Mn6GaPdN2 (Fm-3m)

This crystal was built from Mn3NiN (Pm-3m) by replacing Ni by Ga, then replacing 50% of the Ga by Zn in an ordered pattern, then replacing Zn by Pd.

We optimised the atoms and lattice with plane-wave LDA in VASP, keeping the symmetry. For comparison we relaxed it with the machine-learned potential PET-OMat-S.

Computing times, on virtual CPUs of a shared server
Method | k-points | One run
LDA (VASP) | 8×8×8 | 4.4 min on 2 CPUs
PET-OMat-S | n/a | under 1 s on 1 CPU
One run is the wall time to compute the 10-atom cell from scratch, at fixed geometry with those k-points, plus any analysis of its bands, orbitals and charges, which differs between methods.

The density of states is a broadened average over interpolated bands, and can be 20% or more from the value at the Fermi level itself. The formation energy's elemental references include antiferromagnetic fcc Mn. The spins were started parallel, and another order may lie lower.

Cubic, Fm-3m (No. 225), with a = 7.382 Å
N 8c (1/4, 1/4, 1/4)
Mn 24d (0, 1/4, 1/4)
Pd 4a (0, 0, 0)
Ga 4b (0, 0, 1/2)

Property | LDA | PET-OMat-S
Formation energy (eV/atom) | −0.424 | −0.311
Spin moment per atom (μB) | 0.16 | n/a
Volume per atom (Å³) | 10.06 | 12.09
Bulk modulus (GPa) | n/a | 101
Density of states at E_F (states/eV per atom) | 1.10 | n/a

It has no band gap in LDA, and the states at the Fermi level are mainly Mn d.

At 0 K, PET-OMat-S finds no imaginary vibration in a supercell of 80 atoms.